Relaxed structures: Pb

In pure Pb, every Pb atom was replaced by Ir or Pt. Each began in the structure of Pb, and the atoms and the lattice relaxed within its symmetry.

Pb (Fm-3m), relaxed in PBE (VASP):
{"group": "Fm-3m", "cell": {"a": 5.041}, "sites": [["Pb", "4a", 0, 0, 0]]}

Pb (Fm-3m), relaxed in r2SCAN+rVV10 (VASP):
{"group": "Fm-3m", "cell": {"a": 4.963}, "sites": [["Pb", "4a", 0, 0, 0]]}

Pb (Fm-3m), relaxed in LDA (SIESTA):
{"group": "Fm-3m", "cell": {"a": 4.916}, "sites": [["Pb", "4a", 0, 0, 0]]}
